Relaxed structures: InSbSe

Sheets with different numbers of (001) layers were taken from layered InSbSe, stacked as in the bulk. Indices refer to the conventional cell of the ordered crystal (Pm). Each sheet stands free in vacuum, and its atoms and in-plane lattice relaxed.

InSbSe (Pm), relaxed in rVV10 (our DFT code):
{"group": "Pm", "cell": {"a": 6.928, "b": 4.167, "c": 7.502, "beta": 107.57}, "sites": [["In", "1a", 0.0004, 0, 0.0057], ["In", "1b", 0.5343, 0.5, 0.9805], ["Sb", "1a", 0.7963, 0, 0.6068], ["Sb", "1b", 0.4972, 0.5, 0.59], ["Se", "1a", 0.4064, 0, 0.1447], ["Se", "1b", 0.9238, 0.5, 0.2074]]}

InSbSe (Pm), relaxed in r2SCAN+rVV10 (our DFT code):
{"group": "Pm", "cell": {"a": 6.796, "b": 4.077, "c": 7.554, "beta": 106.88}, "sites": [["In", "1a", 0, 0, 0.0026], ["In", "1b", 0.5339, 0.5, 0.9801], ["Sb", "1a", 0.7998, 0, 0.6169], ["Sb", "1b", 0.5015, 0.5, 0.6012], ["Se", "1a", 0.4035, 0, 0.1385], ["Se", "1b", 0.9196, 0.5, 0.1958]]}

A sheet of InSbSe (Pm), 1 layer, relaxed in HSE06+D3 (VASP):
6
Lattice="4.0647 0 0 0 6.8553 0 0 0 17.4164" pbc="T T F"
Se 2.032 5.882 6.606
Se 0 2.456 6.977
In 0 0.022 7.971
In 2.032 3.702 8.098
Sb 0 6.313 10.743
Sb 2.032 4.332 10.832

A sheet of InSbSe (Pm), 1 layer, relaxed in rVV10 (our DFT code):
6
Lattice="4.1368 0 0 0 6.9305 0 0 0 17.4164" pbc="T T F"
Se 2.068 5.953 6.571
Se 0 2.49 6.901
In 0 0.037 7.974
In 2.068 3.73 8.09
Sb 0 6.39 10.805
Sb 2.068 4.357 10.886

A sheet of InSbSe (Pm), 1 layer, relaxed in r2SCAN+D3(BJ) (our DFT code):
6
Lattice="4.07 0 0 0 6.8252 0 0 0 17.4164" pbc="T T F"
Se 2.035 5.861 6.605
Se 0 2.451 6.956
In 0 0.027 7.975
In 2.035 3.68 8.099
Sb 2.035 4.299 10.84
Sb 0 6.289 10.752

A sheet of InSbSe (Pm), 1 layer, relaxed in r2SCAN+rVV10 (our DFT code):
6
Lattice="4.0623 0 0 0 6.8123 0 0 0 17.4164" pbc="T T F"
Se 2.031 5.85 6.605
Se 0 2.447 6.952
In 0 0.028 7.978
In 2.031 3.673 8.1
Sb 2.031 4.288 10.839
Sb 0 6.279 10.752

A sheet of InSbSe (Pm), 2 layers, relaxed in HSE06+D3 (VASP):
12
Lattice="4.0669 0 0 0 6.853 0 0 0 24.5668" pbc="T T F"
Se 2.033 5.923 6.488
Se 0 2.491 6.862
In 0 0.059 7.858
In 2.033 3.741 7.976
Sb 0 6.336 10.63
Sb 2.033 4.356 10.712
Se 2.033 1.254 13.86
Se 0 4.69 14.261
In 0 2.245 15.225
In 2.033 5.939 15.376
Sb 0 1.702 18.002
Sb 2.033 6.576 18.106

A sheet of InSbSe (Pm), 2 layers, relaxed in rVV10 (our DFT code):
12
Lattice="4.1505 0 0 0 6.9338 0 0 0 24.5668" pbc="T T F"
Se 2.075 6.015 6.539
Se 0 2.545 6.874
In 0 0.091 7.945
In 2.075 3.787 8.054
Sb 0 6.435 10.781
Sb 2.075 4.398 10.857
Se 2.075 1.241 13.709
Se 0 4.734 14.125
In 0 2.248 15.12
In 2.075 5.981 15.3
Sb 0 1.732 17.965
Sb 2.075 6.64 18.087

A sheet of InSbSe (Pm), 2 layers, relaxed in r2SCAN+D3(BJ) (our DFT code):
12
Lattice="4.0747 0 0 0 6.8201 0 0 0 24.5668" pbc="T T F"
Se 2.037 5.908 6.536
Se 0 2.498 6.898
In 0 0.073 7.911
In 2.037 3.73 8.034
Sb 0 6.328 10.689
Sb 2.037 4.339 10.777
Se 2.037 1.233 13.797
Se 0 4.66 14.196
In 0 2.219 15.17
In 2.037 5.892 15.329
Sb 0 1.692 17.954
Sb 2.037 6.525 18.065

A sheet of InSbSe (Pm), 2 layers, relaxed in r2SCAN+rVV10 (our DFT code):
12
Lattice="4.0691 0 0 0 6.8087 0 0 0 24.5668" pbc="T T F"
Se 2.035 5.896 6.541
Se 0 2.492 6.897
In 0 0.07 7.917
In 2.035 3.72 8.04
Sb 0 6.319 10.696
Sb 2.035 4.326 10.784
Se 2.035 1.233 13.792
Se 0 4.655 14.185
In 0 2.218 15.168
In 2.035 5.884 15.326
Sb 0 1.694 17.951
Sb 2.035 6.514 18.061

A sheet of InSbSe (Pm), 4 layers, relaxed in HSE06+D3 (VASP):
24
Lattice="4.0679 0 0 0 6.8526 0 0 0 38.8675" pbc="T T F"
Se 2.034 5.961 6.29
Se 0 2.531 6.668
In 0 0.097 7.659
In 2.034 3.781 7.781
Sb 0 6.378 10.431
Sb 2.034 4.398 10.517
Se 2.034 1.31 13.643
Se 0 4.742 14.055
In 0 2.295 15.013
In 2.034 5.997 15.16
Sb 0 1.747 17.791
Sb 2.034 6.622 17.891
Se 2.034 3.512 20.984
Se 0 0.094 21.397
In 0 4.498 22.354
In 2.034 1.347 22.504
Sb 0 3.955 25.132
Sb 2.034 1.977 25.235
Se 2.034 5.781 28.355
Se 0 2.368 28.763
In 0 6.773 29.719
In 2.034 3.617 29.876
Sb 0 6.236 32.497
Sb 2.034 4.257 32.606

A sheet of InSbSe (Pm), 4 layers, relaxed in rVV10 (our DFT code):
24
Lattice="4.1585 0 0 0 6.9389 0 0 0 38.8675" pbc="T T F"
Se 2.079 6.051 6.507
Se 0 2.581 6.853
In 0 0.119 7.912
In 2.079 3.824 8.027
Sb 0 6.47 10.749
Sb 2.079 4.436 10.831
Se 2.079 1.289 13.648
Se 0 4.783 14.081
In 0 2.291 15.067
In 2.079 6.036 15.247
Sb 0 1.776 17.918
Sb 2.079 6.682 18.04
Se 2.079 3.563 20.831
Se 0 0.122 21.268
In 0 4.566 22.25
In 2.079 1.375 22.436
Sb 0 4.059 25.102
Sb 2.079 2.027 25.228
Se 2.079 5.833 28.044
Se 0 2.397 28.47
In 0 6.843 29.449
In 2.079 3.643 29.641
Sb 0 6.335 32.297
Sb 2.079 4.312 32.428

A sheet of InSbSe (Pm), 4 layers, relaxed in r2SCAN+D3(BJ) (our DFT code):
24
Lattice="4.0775 0 0 0 6.8229 0 0 0 38.8675" pbc="T T F"
Se 2.039 5.953 6.472
Se 0 2.54 6.835
In 0 0.114 7.846
In 2.039 3.773 7.968
Sb 0 6.37 10.624
Sb 2.039 4.381 10.711
Se 2.039 1.283 13.689
Se 0 4.709 14.106
In 0 2.263 15.067
In 2.039 5.949 15.227
Sb 0 1.738 17.852
Sb 2.039 6.575 17.963
Se 2.039 3.507 20.91
Se 0 0.114 21.332
In 0 4.488 22.287
In 2.039 1.353 22.453
Sb 0 3.97 25.073
Sb 2.039 1.984 25.188
Se 2.039 5.737 28.162
Se 0 2.348 28.571
In 0 6.725 29.532
In 2.039 3.581 29.702
Sb 0 6.207 32.318
Sb 2.039 4.223 32.436

A sheet of InSbSe (Pm), 4 layers, relaxed in r2SCAN+rVV10 (our DFT code):
24
Lattice="4.0708 0 0 0 6.7998 0 0 0 38.8675" pbc="T T F"
Se 2.035 5.927 6.38
Se 0 2.529 6.733
In 0 0.109 7.756
In 2.035 3.753 7.88
Sb 0 6.352 10.537
Sb 2.035 4.357 10.627
Se 2.035 1.289 13.648
Se 0 4.706 14.044
In 0 2.269 15.029
In 2.035 5.934 15.187
Sb 0 1.749 17.82
Sb 2.035 6.555 17.93
Se 2.035 3.489 20.952
Se 0 0.109 21.35
In 0 4.471 22.333
In 2.035 1.336 22.494
Sb 0 3.954 25.124
Sb 2.035 1.961 25.236
Se 2.035 5.723 28.254
Se 0 2.345 28.644
In 0 6.708 29.63
In 2.035 3.568 29.792
Sb 0 6.188 32.415
Sb 2.035 4.199 32.528
